Relaxed structures: Ce2Pd2Cd

Films of Ce2Pd2Cd with (100) faces were cut to different thicknesses. Each has the bulk's composition, and bare surfaces. The in-plane lattice was held at the bulk's, and all atoms relaxed.

Ce2Pd2Cd (P4/mbm), spin-polarized, relaxed in PBEsol:
{"group": "P4/mbm", "cell": {"a": 7.672, "c": 3.764}, "sites": [["Cd", "2b", 0, 0, 0.5], ["Ce", "4g", 0.1726, 0.6726, 0], ["Pd", "4h", 0.1305, 0.3695, 0.5]]}

The (100) surface of Ce2Pd2Cd (P4/mbm), 3.8 Å film, spin-polarized, relaxed in PBEsol:
5
Lattice="7.6716 0 0 0 3.7639 0 0 0 15.6477" pbc="T T F"
Ce 6.591 0 6.477
Pd 1.235 1.882 7.161
Cd 3.836 1.882 7.824
Pd 6.436 1.882 8.486
Ce 1.081 0 9.17

The (100) surface of Ce2Pd2Cd (P4/mbm), 7.7 Å film, spin-polarized, relaxed in PBEsol:
10
Lattice="7.6716 0 0 0 3.7639 0 0 0 19.4835" pbc="T T F"
Ce 6.469 0 6.612
Pd 1.055 1.882 6.962
Cd 3.794 1.882 7.851
Pd 6.572 1.882 8.771
Ce 1.289 0 9.144
Ce 5.125 0 10.34
Pd 2.736 1.882 10.712
Cd 7.63 1.882 11.632
Pd 4.891 1.882 12.522
Ce 2.633 0 12.872

The (100) surface of Ce2Pd2Cd (P4/mbm), 11.5 Å film, spin-polarized, relaxed in PBEsol:
15
Lattice="7.6716 0 0 0 3.7639 0 0 0 23.3193" pbc="T T F"
Ce 6.539 0 6.621
Pd 1.11 1.882 6.951
Cd 3.862 1.882 7.834
Pd 6.653 1.882 8.795
Ce 1.349 0 9.151
Ce 5.163 0 10.33
Pd 2.829 1.882 10.662
Cd 0 1.882 11.66
Pd 4.843 1.882 12.657
Ce 2.508 0 12.99
Ce 6.323 0 14.168
Pd 1.019 1.882 14.525
Cd 3.81 1.882 15.485
Pd 6.561 1.882 16.368
Ce 1.133 0 16.698
